Relaxed structures: CrFeCo2N4

Biaxial strain was applied to CrFeCo2N4 in the (001) plane. Positive strain is tensile. Indices refer to the conventional cell of the ordered crystal (Cm). The atoms and the rest of the lattice relaxed, so that the only stress is the imposed one.

CrFeCo2N4 (Cm), relaxed in PBEsol (VASP):
{"group": "Cm", "cell": {"a": 9.862, "b": 2.982, "c": 5.175, "beta": 100.19}, "sites": [["Co", "2a", 0.4616, 0.5, 0.6449], ["Co", "2a", 0.4648, 0, 0.1661], ["Cr", "2a", 0.2239, 0.5, 0.909], ["Fe", "2a", 0.2186, 0, 0.4046], ["N", "2a", 0.1545, 0, 0.7215], ["N", "2a", 0.1573, 0.5, 0.2132], ["N", "2a", 0.3991, 0, 0.4687], ["N", "2a", 0.4066, 0.5, 0.9675]]}

CrFeCo2N4 (Cm), -0.5% biaxial strain in the (001) plane, relaxed in r2SCAN (VASP):
{"group": "Cm", "cell": {"a": 9.877, "b": 2.987, "c": 5.236, "beta": 99.75}, "sites": [["Co", "2a", 0.4612, 0.5, 0.6457], ["Co", "2a", 0.4651, 0, 0.1639], ["Cr", "2a", 0.2221, 0.5, 0.9095], ["Fe", "2a", 0.2196, 0, 0.4062], ["N", "2a", 0.1545, 0, 0.7193], ["N", "2a", 0.1581, 0.5, 0.2165], ["N", "2a", 0.4002, 0, 0.4673], ["N", "2a", 0.4057, 0.5, 0.9671]]}

CrFeCo2N4 (Cm), -0.5% biaxial strain in the (001) plane, relaxed in PBEsol (VASP):
{"group": "Cm", "cell": {"a": 9.813, "b": 2.967, "c": 5.205, "beta": 99.89}, "sites": [["Co", "2a", 0.4619, 0.5, 0.6441], ["Co", "2a", 0.4645, 0, 0.1672], ["Cr", "2a", 0.2242, 0.5, 0.91], ["Fe", "2a", 0.2175, 0, 0.4046], ["N", "2a", 0.1549, 0, 0.7216], ["N", "2a", 0.1573, 0.5, 0.2126], ["N", "2a", 0.3985, 0, 0.4688], ["N", "2a", 0.4075, 0.5, 0.9666]]}

CrFeCo2N4 (Cm), -1% biaxial strain in the (001) plane, relaxed in r2SCAN (VASP):
{"group": "Cm", "cell": {"a": 9.827, "b": 2.972, "c": 5.266, "beta": 99.44}, "sites": [["Co", "2a", 0.4613, 0.5, 0.6456], ["Co", "2a", 0.4648, 0, 0.1641], ["Cr", "2a", 0.222, 0.5, 0.9103], ["Fe", "2a", 0.2192, 0, 0.4065], ["N", "2a", 0.1547, 0, 0.719], ["N", "2a", 0.1582, 0.5, 0.2166], ["N", "2a", 0.4002, 0, 0.467], ["N", "2a", 0.4061, 0.5, 0.9663]]}

CrFeCo2N4 (Cm), -1% biaxial strain in the (001) plane, relaxed in PBEsol (VASP):
{"group": "Cm", "cell": {"a": 9.764, "b": 2.952, "c": 5.236, "beta": 99.59}, "sites": [["Co", "2a", 0.4621, 0.5, 0.6439], ["Co", "2a", 0.4642, 0, 0.1677], ["Cr", "2a", 0.2242, 0.5, 0.9109], ["Fe", "2a", 0.2169, 0, 0.4048], ["N", "2a", 0.1553, 0, 0.7214], ["N", "2a", 0.1573, 0.5, 0.2123], ["N", "2a", 0.3984, 0, 0.4687], ["N", "2a", 0.408, 0.5, 0.9658]]}

CrFeCo2N4 (Cm), -1.5% biaxial strain in the (001) plane, relaxed in r2SCAN (VASP):
{"group": "Cm", "cell": {"a": 9.778, "b": 2.957, "c": 5.297, "beta": 99.13}, "sites": [["Co", "2a", 0.4614, 0.5, 0.6456], ["Co", "2a", 0.4645, 0, 0.1642], ["Cr", "2a", 0.2218, 0.5, 0.9112], ["Fe", "2a", 0.2187, 0, 0.4068], ["N", "2a", 0.1549, 0, 0.7188], ["N", "2a", 0.1582, 0.5, 0.2166], ["N", "2a", 0.4003, 0, 0.4667], ["N", "2a", 0.4065, 0.5, 0.9656]]}

CrFeCo2N4 (Cm), -1.5% biaxial strain in the (001) plane, relaxed in PBEsol (VASP):
{"group": "Cm", "cell": {"a": 9.714, "b": 2.937, "c": 5.267, "beta": 99.32}, "sites": [["Co", "2a", 0.4624, 0.5, 0.6433], ["Co", "2a", 0.4639, 0, 0.1691], ["Cr", "2a", 0.2246, 0.5, 0.9118], ["Fe", "2a", 0.2157, 0, 0.4046], ["N", "2a", 0.1558, 0, 0.7214], ["N", "2a", 0.1573, 0.5, 0.2114], ["N", "2a", 0.3977, 0, 0.4689], ["N", "2a", 0.4091, 0.5, 0.965]]}

CrFeCo2N4 (Cm), -1.5% biaxial strain in the (001) plane, other dimensions held, relaxed in r2SCAN (VASP):
{"group": "Cm", "cell": {"a": 9.778, "b": 2.957, "c": 5.204, "beta": 99.9}, "sites": [["Co", "2a", 0.4616, 0.5, 0.6437], ["Co", "2a", 0.4651, 0, 0.1678], ["Cr", "2a", 0.2237, 0.5, 0.9099], ["Fe", "2a", 0.2173, 0, 0.4053], ["N", "2a", 0.1543, 0, 0.7194], ["N", "2a", 0.1576, 0.5, 0.2143], ["N", "2a", 0.3985, 0, 0.4684], ["N", "2a", 0.4084, 0.5, 0.9667]]}

CrFeCo2N4 (Cm), -1.5% biaxial strain in the (001) plane, other dimensions held, relaxed in PBEsol (VASP):
{"group": "Cm", "cell": {"a": 9.715, "b": 2.937, "c": 5.172, "beta": 100.04}, "sites": [["Co", "2a", 0.463, 0.5, 0.6403], ["Co", "2a", 0.4643, 0, 0.1756], ["Cr", "2a", 0.2281, 0.5, 0.9098], ["Fe", "2a", 0.2127, 0, 0.4018], ["N", "2a", 0.1553, 0, 0.7232], ["N", "2a", 0.1561, 0.5, 0.2062], ["N", "2a", 0.3943, 0, 0.4721], ["N", "2a", 0.4126, 0.5, 0.9665]]}
